Relaxed structures: BaPbHf2O6

In BaPbHf2O6, every Pb atom was replaced by Ca or Sn. Each began in the structure of BaPbHf2O6, and the atoms and the lattice relaxed within its symmetry.

BaPbHf2O6 (Pmm2), relaxed in PBE (VASP):
{"group": "Pmm2", "cell": {"a": 4.181, "b": 8.354, "c": 4.195}, "sites": [["Ba", "1d", 0.5, 0.5, 0.4215], ["Hf", "2g", 0, 0.2497, 0.9207], ["O", "1a", 0, 0, 0.9721], ["O", "1b", 0, 0.5, 0.9352], ["O", "2g", 0, 0.2568, 0.4356], ["O", "2h", 0.5, 0.2464, 0.9527], ["Pb", "1c", 0.5, 0, 0.3332]]}

BaPbHf2O6 (Pmm2), relaxed in LDA (SIESTA):
{"group": "Pmm2", "cell": {"a": 4.104, "b": 8.197, "c": 4.114}, "sites": [["Ba", "1d", 0.5, 0.5, 0.4223], ["Hf", "2g", 0, 0.249, 0.9203], ["O", "1a", 0, 0, 0.9689], ["O", "1b", 0, 0.5, 0.9332], ["O", "2g", 0, 0.2546, 0.4314], ["O", "2h", 0.5, 0.2473, 0.9487], ["Pb", "1c", 0.5, 0, 0.3549]]}

BaCaHf2O6 (Pmm2), unstable to distortion according to a learned potential, relaxed in LDA (SIESTA):
{"group": "Pmm2", "cell": {"a": 4.073, "b": 8.12, "c": 4.116}, "sites": [["Ba", "1d", 0.5, 0.5, 0.4207], ["Ca", "1c", 0.5, 0, 0.3115], ["Hf", "2g", 0, 0.2462, 0.9185], ["O", "1a", 0, 0, 0.9906], ["O", "1b", 0, 0.5, 0.9394], ["O", "2g", 0, 0.2482, 0.4343], ["O", "2h", 0.5, 0.2378, 0.9561]]}

BaSnHf2O6 (Pmm2), relaxed in LDA (SIESTA):
{"group": "Pmm2", "cell": {"a": 4.1, "b": 8.19, "c": 4.121}, "sites": [["Ba", "1d", 0.5, 0.5, 0.4188], ["Hf", "2g", 0, 0.2495, 0.9155], ["O", "1a", 0, 0, 0.9942], ["O", "1b", 0, 0.5, 0.9346], ["O", "2g", 0, 0.2628, 0.4335], ["O", "2h", 0.5, 0.2398, 0.9634], ["Sn", "1c", 0.5, 0, 0.3075]]}
